Relaxed structures: MgSnO3

In MgSnO3, every Sn atom was replaced by Si, Ge or Hf. Each began in the structure of MgSnO3, and the atoms and the lattice relaxed within its symmetry.

MgGeO3 (R32), held on the lattice of MgSnO3, relaxed in PBEsol (VASP):
{"group": "R32", "cell": {"a": 5.256, "c": 14.189}, "sites": [["Ge", "6c", 0, 0, 0.4013], ["Mg", "6c", 0, 0, 0.1092], ["O", "9d", 0, 0.3362, 0], ["O", "9e", 0, 0.7237, 0.5]]}
